Trigonal SnGe2STe2 from first principles

The starting structure is that of GeTe (Fm-3m), with 1/3 of the Ge replaced by Sn and 1/3 of the Te replaced by S in one ordered arrangement.

Structure relaxed by r2SCAN in the program VASP. Relaxed separately: PBEsol (VASP), the machine-learned potential PET-MAD-S 1.6 and MS2 (VASP).

Computing times, on virtual CPUs of a shared Intel Xeon server
Method | k-points | One run
r2SCAN (VASP) | 10×10×4 | not given
r2SCAN (GPAW) | 10×10×4 | 1.8 min on 8 CPUs
PBEsol (VASP) | 10×10×4 | not given
MS2 (VASP) | 10×10×4 | not given
r2SCAN-L (VASP) | 10×10×4 | not given
HSE06 (VASP) | 8×8×4 | not given
PET-MAD-S 1.6 | n/a | under 1 s on 1 CPU
One run is the wall time to compute the 6-atom cell from scratch, at fixed geometry with those k-points, plus any analysis of its bands, orbitals and charges, which differs between methods. HSE06 (VASP) takes its exact exchange from every second k-point along each axis.

A machine-learned potential finds that this structure, once disturbed, distorts and gains at least 26 meV per atom. The formation energy's elemental references include the S8 molecule. The density of states is a broadened average over interpolated bands, and can be 20% or more from the value at the Fermi level itself.

The crystal is trigonal, P-3m1 (No. 164), with a = 4.177 Å, c = 10.260 Å. Its sites are S 1b (0, 0, 1/2); Ge 2d (1/3, 2/3, 0.3637); Sn 1a (0, 0, 0); Te 2d (2/3, 1/3, 0.1953).

Formation energy (eV/atom): r2SCAN gives −0.084, PBEsol gives −0.174, PET-MAD-S 1.6 gives −0.100, MS2 gives −0.139
Volume per atom (Å³): r2SCAN gives 25.83, PBEsol gives 24.89, PET-MAD-S 1.6 gives 26.02, MS2 gives 25.02
Bulk modulus (GPa): PET-MAD-S 1.6 gives 49
Density of states at E_F (states/eV per atom): r2SCAN gives 0.03, PBEsol gives 0.03, MS2 gives 0.03

It has no band gap in r2SCAN, and the states at the Fermi level are mainly Ge p and Sn p. It has none in HSE06 either. TM in the program VASP has no result, as its relaxation didn't settle in 14 steps.

At 0 K, PET-MAD-S 1.6 finds it unstable, with imaginary vibration at the zone centre (down to 115i cm⁻¹).